Relaxed structures: HfTi3O8

One point defect at a time was put into HfTi3O8: Ti vacancy (site 1 of 2); Ti vacancy (site 2 of 2); Ti interstitial. The perfect cell has 36 atoms. Its lattice was held, and the atoms relaxed.

A neutral Ti vacancy (site 1 of 2) in HfTi3O8 (C222), 36-atom cell, spin-polarized, relaxed in PBEsol:
35
Lattice="-5.3964 0 5.4028 2.6982 -4.9253 5.4028 2.6982 4.9253 5.4028" pbc="T T T"
Ti 1.32 -2.519 4.04
O 1.263 -0.406 4.064
O -1.322 0.477 4.092
O 2.698 -2.324 5.403
O -0.012 -2.067 5.392
Ti 0.008 -0.003 5.406
O -0.012 2.049 5.375
O 2.698 2.292 5.403
Ti -1.336 -2.478 6.749
O -1.331 -0.49 6.694
O 1.27 0.394 6.732
O -4.051 0.631 6.698
Ti 1.302 2.556 6.714
O 1.333 4.329 6.68
O 2.686 2.16 8.031
O 0 -2.846 8.104
O -2.694 -2.094 8.105
O 2.694 -2.094 8.103
Hf -2.724 0.035 8.09
Hf 2.724 0.035 8.119
O 0 2.719 8.104
Hf 0 4.858 8.104
O -2.686 2.16 8.177
Ti 1.336 -2.478 9.46
O 1.331 -0.49 9.515
O -1.27 0.394 9.476
O 4.051 0.631 9.51
Ti -1.302 2.556 9.495
O -1.333 4.329 9.528
O 0.012 -2.067 10.816
Ti -0.008 -0.003 10.803
O 0.012 2.049 10.834
O -1.263 -0.406 12.145
O 1.322 0.477 12.116
Ti -1.32 -2.519 12.168

A neutral Ti vacancy (site 2 of 2) in HfTi3O8 (C222), 36-atom cell, spin-polarized, relaxed in PBEsol:
35
Lattice="-5.3964 0 5.4028 2.6982 -4.9253 5.4028 2.6982 4.9253 5.4028" pbc="T T T"
Hf -2.671 0.014 2.741
O -1.361 0.58 4.163
O 1.343 -0.293 4.382
O -0.583 -1.787 5.314
O 0.05 2.162 5.332
Ti 0.017 0.195 5.425
Ti 1.295 2.581 6.66
O -4.011 0.423 6.792
O 1.471 4.484 6.771
Ti -1.515 -2.561 6.868
O -1.161 -0.511 6.86
O 1.165 0.612 6.953
O 2.902 2.022 7.567
O -2.815 -2.121 7.983
O 2.686 -2.1 8.041
O -0.006 -2.814 8.076
Hf 2.811 -0.006 8.115
O 0.04 2.859 8.102
O -2.662 2.059 8.156
Hf -2.805 -0.134 8.276
Ti 1.331 -2.404 9.39
Ti -1.332 2.432 9.383
O 1.352 -0.472 9.492
O -1.241 0.434 9.476
O -1.334 4.405 9.546
O 4.083 0.185 9.557
Ti -2.679 -4.783 10.752
O -2.548 -2.955 10.792
O 0.065 -2.066 10.812
Ti 0.021 -0.083 10.795
O 0.026 2.018 10.76
O -2.684 2.726 10.763
O -1.32 -0.524 12.042
Ti -1.358 -2.541 12.077
O 1.287 0.426 12.16

A neutral Ti interstitial in HfTi3O8 (C222), 36-atom cell, relaxed in PBEsol:
37
Lattice="-5.3964 0 5.4028 2.6982 -4.9253 5.4028 2.6982 4.9253 5.4028" pbc="T T T"
Ti 1.381 -2.348 4.022
O 1.271 -0.391 3.969
O -1.406 0.497 4.028
O -0.07 -2.119 5.275
Ti 0.001 0.123 5.316
O -0.021 2.088 5.398
O 2.639 -2.42 5.486
O -4.108 0.518 6.546
Ti -1.406 -2.513 6.652
Ti 1.31 -1.779 6.718
O -1.242 -0.481 6.659
O 1.439 0.18 6.73
Ti 1.386 2.184 6.714
O 1.462 4.27 6.716
O 0.128 -2.817 7.908
O -2.659 -2.087 8.037
Hf -2.687 0 7.977
O -2.628 2.056 8.014
Hf 0.031 4.764 8.027
O 2.811 2.097 8.078
O 0.071 2.672 8.075
O 2.78 -2.101 8.153
Hf 2.905 0.084 8.255
Ti -1.301 2.326 9.39
O -1.352 4.285 9.43
Ti 1.358 -2.486 9.501
O 1.367 -0.444 9.472
O -1.331 0.367 9.456
O 4.274 0.549 9.659
O -0.014 -2.029 10.726
Ti 0.032 -0.022 10.752
O -0.02 1.971 10.761
O -2.686 2.686 10.752
Ti -2.64 4.597 10.819
Ti -1.289 -2.39 12.115
O 1.384 0.451 12.062
O -1.171 -0.432 12.21
